Crystal record: Fe2AsCl (P-6m2)

Fe2AsCl was modelled from Fe2AsBr (P-6m2; itself made from FeSe by substitution) by replacing Br by Cl.

PBEsol: plane-wave DFT (VASP), gave the structure
PET-OMat-S: machine-learned potential, relaxed for itself
r2SCAN+rVV10: meta-GGA DFT (VASP), at the PBEsol geometry

Computing times, on virtual CPUs of a shared server
Method | k-points | One run
PBEsol (VASP) | 12×12×7 | 1.8 min on 1 CPU
r2SCAN+rVV10 (VASP) | 12×12×7 | 6.6 min on 1 CPU
PET-OMat-S | n/a | under 1 s on 1 CPU
One run is the wall time to compute the 4-atom cell from scratch, at fixed geometry with those k-points, plus any analysis of its bands, orbitals and charges, which differs between methods.

A machine-learned potential finds that this structure, once disturbed, distorts and gains at least 177 meV per atom. The density of states is a broadened average over interpolated bands, and can be 20% or more from the value at the Fermi level itself. The Fermi velocity is from interpolated bands, which at times puts it 10 to 20% too low. Bulk Fe2AsCl was computed with parallel spins. At its relaxed geometry under PBEsol, the lower of two antiparallel starts ends about 190 meV per magnetic atom higher, and no other order was tried.

Hexagonal, P-6m2 (No. 187), with a = 3.564 Å, c = 5.597 Å
Fe 2g (0, 0, 0.297)
As 1f (2/3, 1/3, 1/2)
Cl 1c (1/3, 2/3, 0)

Formation energy (eV/atom): PBEsol gives 0.043, PET-OMat-S gives −0.035
Spin moment per atom (μB): PBEsol gives 0.92, r2SCAN+rVV10 gives 1.40
Volume per atom (Å³): PBEsol gives 15.39, PET-OMat-S gives 17.11
Density of states at E_F (states/eV per atom): PBEsol gives 0.95, r2SCAN+rVV10 gives 1.19
Mean Fermi velocity (10⁵ m/s): PBEsol gives 1.9, r2SCAN+rVV10 gives 1.8

It has no band gap in PBEsol, and the states at the Fermi level are mainly Fe d.

At 0 K, PET-OMat-S finds it unstable, with imaginary vibration at the zone centre (down to 83i cm⁻¹). In PBEsol it is unstable against its elements.